Relaxed structures: RbAg3Te2

In RbAg3Te2, one Ag atom in 18 (next to 7 Ag and 3 Te) was replaced by Mn or Co. All runs used one cell of 36 atoms, in which the atoms and the lattice relaxed.

RbAg3Te2 (P-1), relaxed in r2SCAN:
{"group": "P-1", "cell": {"a": 4.607, "b": 9.095, "c": 9.304, "alpha": 111.78, "beta": 90.04, "gamma": 104.63}, "sites": [["Ag", "2i", 0.064, 0.1266, 0.4138], ["Ag", "2i", 0.3077, 0.6155, 0.5421], ["Ag", "2i", 0.4128, 0.8276, 0.3772], ["Rb", "2i", 0.1339, 0.2683, 0.0477], ["Te", "2i", 0.2021, 0.4033, 0.701], ["Te", "2i", 0.478, 0.9571, 0.7734]]}

RbAg3Te2 (P-1), relaxed in PBEsol:
{"group": "P-1", "cell": {"a": 4.517, "b": 8.904, "c": 9.157, "alpha": 111.9, "beta": 90.0, "gamma": 104.68}, "sites": [["Ag", "2i", 0.0575, 0.1147, 0.4087], ["Ag", "2i", 0.3095, 0.619, 0.5433], ["Ag", "2i", 0.4154, 0.8312, 0.3754], ["Rb", "2i", 0.1373, 0.2747, 0.0507], ["Te", "2i", 0.1993, 0.3985, 0.6964], ["Te", "2i", 0.4786, 0.9576, 0.7825]]}

RbAg3Te2 (P-1), relaxed in HSE06:
{"group": "P-1", "cell": {"a": 4.651, "b": 9.203, "c": 9.333, "alpha": 112.38, "beta": 90.03, "gamma": 104.62}, "sites": [["Ag", "2i", 0.0666, 0.1324, 0.4074], ["Ag", "2i", 0.3087, 0.6176, 0.5451], ["Ag", "2i", 0.4102, 0.8216, 0.3726], ["Rb", "2i", 0.1339, 0.268, 0.0472], ["Te", "2i", 0.2018, 0.4031, 0.697], ["Te", "2i", 0.48, 0.9606, 0.7709]]}

RbAg3Te2 (P-1), relaxed in HISS:
{"group": "P-1", "cell": {"a": 4.648, "b": 9.207, "c": 9.325, "alpha": 112.5, "beta": 90.02, "gamma": 104.61}, "sites": [["Ag", "2i", 0.0673, 0.134, 0.4072], ["Ag", "2i", 0.3088, 0.6178, 0.5452], ["Ag", "2i", 0.4094, 0.8196, 0.3711], ["Rb", "2i", 0.1335, 0.2671, 0.0452], ["Te", "2i", 0.2022, 0.4041, 0.6971], ["Te", "2i", 0.4801, 0.9606, 0.7695]]}

Mn substituting for Ag (next to 7 Ag and 3 Te) in RbAg3Te2 (P-1), 1 in 18, spin-polarized, relaxed in r2SCAN:
36
Lattice="5.1657 -2.2836 8.6577 -3.6222 4.5683 8.6882 -8.7874 -6.8511 0.0297" pbc="T T T"
Te -4.673 -4.565 2.678
Ag -2.867 -2.305 3.282
Ag -0.514 0.001 3.569
Ag -7.172 -4.556 3.955
Ag -5.306 -6.658 4.765
Ag -5.282 -2.493 4.785
Ag -2.667 -4.548 5.118
Ag -3.256 -0.032 5.107
Ag -0.816 -2.248 5.415
Ag -9.583 -4.578 5.455
Te 0.982 -0.013 6.037
Te -7.806 -2.283 6.07
Te -3.234 2.285 6.712
Te -3.243 -6.84 6.771
Te -3.248 -2.272 6.812
Rb 2.964 -2.311 8.24
Rb -5.822 -4.543 8.281
Rb -5.859 0 8.269
Rb -1.364 0.011 9.031
Rb -1.45 -4.576 9.112
Rb -10.237 -2.275 9.109
Te -4.098 -6.857 10.606
Te -4.02 -2.201 10.71
Te -4.016 2.21 10.664
Te -8.24 -4.541 11.291
Te 0.557 -2.311 11.262
Ag 2.29 0.003 11.938
Ag -6.507 -2.258 11.975
Ag -4.149 -4.587 12.262
Mn -3.946 0.026 12.271
Ag -1.842 -2.455 12.729
Ag -1.864 2.437 12.712
Ag -0.181 0.002 13.274
Ag -6.876 -4.54 13.792
Ag -4.431 -2.317 14.076
Te -2.615 -0.003 14.628

Mn substituting for Ag (next to 7 Ag and 3 Te) in RbAg3Te2 (P-1), 1 in 18, spin-polarized, relaxed in PBEsol:
36
Lattice="5.0628 -2.2431 8.4821 -3.5516 4.475 8.5096 -8.6191 -6.724 0.0347" pbc="T T T"
Te -4.547 -4.483 2.662
Ag -2.792 -2.255 3.207
Ag -0.54 -0.012 3.44
Ag -7.026 -4.478 3.896
Ag -5.209 -6.637 4.648
Ag -5.197 -2.341 4.665
Ag -2.642 -4.475 5.031
Ag -3.097 -0.015 5.042
Ag -9.447 -4.493 5.324
Ag -0.812 -2.208 5.314
Te -7.687 -2.252 5.922
Te 0.939 -0.006 5.885
Te -3.211 -6.712 6.682
Te -3.205 -2.246 6.705
Te -3.192 2.233 6.666
Rb -5.745 -4.459 8.083
Rb 2.871 -2.263 8.068
Rb -5.789 -0.02 8.083
Rb -1.298 -0.005 8.864
Rb -1.397 -4.496 8.952
Rb -10.006 -2.236 8.952
Te -3.992 -6.73 10.335
Te -3.931 -2.13 10.432
Te -3.935 2.121 10.403
Te -8.067 -4.464 11.093
Te 0.552 -2.274 11.068
Ag 2.25 -0.008 11.649
Ag -6.348 -2.241 11.723
Ag -4.108 -4.484 11.957
Mn -3.827 0.011 12.045
Ag -1.862 -2.32 12.446
Ag -1.87 2.302 12.423
Ag -0.154 -0.001 13.07
Ag -6.659 -4.488 13.554
Ag -4.362 -2.28 13.82
Te -2.601 -0.01 14.365

Mn substituting for Ag (next to 7 Ag and 3 Te) in RbAg3Te2 (P-1), 1 in 18, spin-polarized, relaxed in HSE06:
36
Lattice="5.1731 -2.3013 8.6473 -3.7031 4.6096 8.7244 -8.8686 -6.901 0.0716" pbc="T T T"
Te -4.746 -4.6 2.75
Ag -2.91 -2.336 3.269
Ag -0.47 -0.017 3.523
Ag -7.264 -4.585 3.966
Ag -5.368 -6.697 4.83
Ag -5.33 -2.52 4.846
Ag -2.756 -4.563 5.188
Ag -3.368 -0.041 5.186
Ag -9.661 -4.614 5.538
Ag -0.846 -2.271 5.488
Te 0.964 -0.021 5.994
Te -7.892 -2.3 6.07
Te -3.244 2.308 6.711
Te -3.265 -6.887 6.791
Te -3.292 -2.277 6.863
Rb 2.965 -2.321 8.219
Rb -5.904 -4.579 8.305
Rb -5.937 0.003 8.276
Rb -1.418 0.016 9.072
Rb -1.516 -4.612 9.165
Rb -10.374 -2.28 9.179
Te -4.232 -6.907 10.669
Te -4.136 2.247 10.674
Te -4.155 -2.22 10.759
Te 0.507 -2.339 11.326
Te -8.386 -4.565 11.401
Ag 2.213 0.006 11.894
Ag -6.651 -2.254 12.01
Ag -4.183 -4.609 12.258
Mn -4.117 0.052 12.291
Ag -1.932 -2.448 12.738
Ag -1.972 2.437 12.72
Ag -0.224 0.011 13.327
Ag -7.066 -4.557 13.901
Ag -4.52 -2.328 14.167
Te -2.689 -0.001 14.618

Mn substituting for Ag (next to 7 Ag and 3 Te) in RbAg3Te2 (P-1), 1 in 18, spin-polarized, relaxed in HISS:
36
Lattice="5.1707 -2.301 8.6344 -3.7227 4.6237 8.7281 -8.8625 -6.8849 0.0744" pbc="T T T"
Te -4.753 -4.59 2.747
Ag -2.875 -2.323 3.231
Ag -0.446 -0.027 3.5
Ag -7.268 -4.558 3.948
Ag -5.389 -6.668 4.847
Ag -5.286 -2.558 4.874
Ag -2.803 -4.473 5.191
Ag -3.432 -0.061 5.204
Ag -0.903 -2.268 5.528
Ag -9.624 -4.619 5.574
Te 0.945 -0.051 5.985
Te -7.866 -2.311 6.071
Te -3.218 -6.844 6.715
Te -3.237 2.323 6.663
Te -3.342 -2.231 6.95
Rb 2.974 -2.317 8.192
Rb -5.908 -4.56 8.345
Rb -5.96 0.021 8.307
Rb -1.525 -4.594 9.146
Rb -10.379 -2.245 9.138
Rb -1.439 0.027 9.074
Te -4.121 2.295 10.604
Te -4.241 -6.891 10.659
Te -4.19 -2.186 10.86
Te 0.516 -2.349 11.31
Te -8.424 -4.565 11.392
Ag 2.203 -0.003 11.889
Ag -6.729 -2.239 11.985
Ag -4.155 -4.621 12.257
Mn -4.159 0.174 12.294
Ag -2.012 2.458 12.717
Ag -1.883 -2.466 12.766
Ag -0.239 0.04 13.308
Ag -7.103 -4.518 13.883
Ag -4.504 -2.315 14.103
Te -2.688 -0.008 14.608

Co substituting for Ag (next to 7 Ag and 3 Te) in RbAg3Te2 (P-1), 1 in 18, spin-polarized, relaxed in r2SCAN (doubtful: the result may have an error that comes from the set-up or the analysis):
36
Lattice="5.2518 -2.2875 8.5801 -3.5838 4.5668 8.5481 -8.8408 -6.8606 -0.0264" pbc="T T T"
Te -4.679 -4.579 2.564
Ag -2.97 -2.256 3.08
Ag -0.349 -0.068 3.497
Ag -7.103 -4.581 3.993
Ag -5.289 -6.747 4.733
Ag -5.296 -2.409 4.741
Ag -3.07 -4.572 4.961
Ag -3.249 -0.024 4.975
Ag -0.84 -2.431 5.141
Ag -9.654 -4.588 5.192
Te -7.824 -2.282 5.948
Te 1.042 -0.017 5.987
Te -3.144 -6.865 6.648
Te -3.146 -2.281 6.648
Te -3.201 2.28 6.594
Rb -5.764 -4.539 8.149
Rb -5.815 -0.028 8.124
Rb 3.088 -2.304 8.217
Rb -10.257 -2.31 8.936
Rb -1.338 0.01 8.896
Rb -1.443 -4.566 9.019
Te -4.04 -6.861 10.532
Te -3.981 -2.07 10.621
Te -3.986 2.067 10.618
Te -8.24 -4.568 11.041
Te 0.595 -2.288 11.083
Ag -6.535 -2.338 11.648
Ag 2.295 0.01 11.721
Ag -4.015 -4.502 12.059
Co -3.389 -0.002 12.218
Ag -1.772 -2.415 12.598
Ag -1.75 2.375 12.607
Ag -0.14 -0.034 13.184
Ag -6.886 -4.565 13.541
Ag -4.411 -2.123 13.714
Te -2.556 0.01 14.604

Co substituting for Ag (next to 7 Ag and 3 Te) in RbAg3Te2 (P-1), 1 in 18, spin-polarized, relaxed in PBEsol (doubtful: the result may have an error that comes from the set-up or the analysis):
36
Lattice="5.1301 -2.2389 8.4111 -3.5302 4.4723 8.3984 -8.6644 -6.7161 -0.0088" pbc="T T T"
Te -4.549 -4.478 2.588
Ag -2.85 -2.176 3.077
Ag -0.517 -0.07 3.371
Ag -7.016 -4.485 3.854
Ag -5.209 -6.624 4.601
Ag -5.21 -2.346 4.615
Ag -2.669 -4.47 4.834
Ag -3.139 -0.005 4.952
Ag -9.495 -4.49 5.154
Ag -0.79 -2.288 5.176
Te -7.723 -2.24 5.81
Te 0.963 -0.014 5.824
Te -3.16 -6.69 6.565
Te -3.158 -2.257 6.575
Te -3.172 2.235 6.576
Rb -5.714 -4.438 7.964
Rb 2.963 -2.255 8.028
Rb -5.777 -0.041 7.957
Rb -1.29 -0.009 8.738
Rb -10.038 -2.236 8.811
Rb -1.398 -4.469 8.872
Te -3.959 -6.715 10.244
Te -3.9 -1.977 10.397
Te -3.905 1.966 10.389
Te -8.075 -4.474 10.871
Te 0.586 -2.236 10.903
Ag -6.372 -2.308 11.486
Ag 2.273 0.008 11.495
Ag -4.098 -4.411 11.783
Co -3.503 -0.002 12.021
Ag -1.781 -2.319 12.33
Ag -1.772 2.294 12.318
Ag -0.125 -0.017 12.973
Ag -6.715 -4.482 13.355
Ag -4.313 -2.177 13.588
Te -2.556 0.01 14.315

Co substituting for Ag (next to 7 Ag and 3 Te) in RbAg3Te2 (P-1), 1 in 18, spin-polarized, relaxed in HSE06 (doubtful: the result may have an error that comes from the set-up or the analysis):
36
Lattice="5.2869 -2.3107 8.5469 -3.653 4.6191 8.5442 -8.9432 -6.9337 -0.0007" pbc="T T T"
Te -4.755 -4.624 2.61
Ag -3.044 -2.297 3.055
Ag -0.267 -0.058 3.427
Ag -7.186 -4.626 4.015
Ag -5.369 -6.856 4.774
Ag -5.371 -2.396 4.768
Ag -3.229 -4.621 5.033
Ag -3.372 -0.016 5.034
Ag -9.766 -4.629 5.201
Ag -0.833 -2.416 5.167
Te -7.912 -2.305 5.933
Te 1.041 -0.009 5.945
Te -3.165 -6.94 6.625
Te -3.17 -2.305 6.628
Te -3.206 2.307 6.585
Rb -5.901 -0.02 8.136
Rb -5.856 -4.589 8.157
Rb 3.097 -2.33 8.186
Rb -10.379 -2.33 8.937
Rb -1.399 0.01 8.912
Rb -1.464 -4.617 8.978
Te -4.153 -6.934 10.534
Te -4.116 -2.125 10.617
Te -4.116 2.125 10.617
Te -8.383 -4.615 11.098
Te 0.557 -2.317 11.1
Ag -6.691 -2.332 11.615
Ag 2.246 0.004 11.611
Ag -3.96 -4.563 11.974
Co -3.524 -0.002 12.152
Ag -1.835 -2.389 12.568
Ag -1.826 2.377 12.581
Ag -0.138 -0.01 13.217
Ag -7.031 -4.616 13.582
Ag -4.475 -2.197 13.725
Te -2.614 0.007 14.532

Co substituting for Ag (next to 7 Ag and 3 Te) in RbAg3Te2 (P-1), 1 in 18, spin-polarized, relaxed in HISS (doubtful: the result may have an error that comes from the set-up or the analysis):
36
Lattice="5.2773 -2.3106 8.5247 -3.6632 4.6206 8.5329 -8.9425 -6.9335 0.0088" pbc="T T T"
Te -4.762 -4.622 2.608
Ag -3.057 -2.296 3.044
Ag -0.256 -0.047 3.423
Ag -7.192 -4.624 4.002
Ag -5.377 -6.859 4.767
Ag -5.377 -2.391 4.761
Ag -3.259 -4.621 5.034
Ag -3.386 -0.015 5.037
Ag -9.749 -4.627 5.234
Ag -0.826 -2.401 5.17
Te -7.908 -2.304 5.937
Te 1.041 -0.008 5.938
Te -3.167 -6.938 6.605
Te -3.173 -2.306 6.61
Te -3.207 2.309 6.572
Rb -5.905 -0.014 8.148
Rb -5.865 -4.589 8.166
Rb 3.084 -2.332 8.176
Rb -1.463 -4.616 8.939
Rb -10.384 -2.328 8.916
Rb -1.418 0.01 8.89
Te -4.167 -6.935 10.523
Te -4.139 -2.147 10.606
Te -4.138 2.148 10.607
Te -8.403 -4.617 11.093
Te 0.538 -2.313 11.084
Ag -6.716 -2.328 11.591
Ag 2.234 0.004 11.586
Ag -3.949 -4.575 11.955
Co -3.566 -0.001 12.104
Ag -1.852 -2.382 12.545
Ag -1.845 2.373 12.558
Ag -0.144 -0.007 13.195
Ag -7.053 -4.613 13.571
Ag -4.48 -2.215 13.711
Te -2.624 0.005 14.489
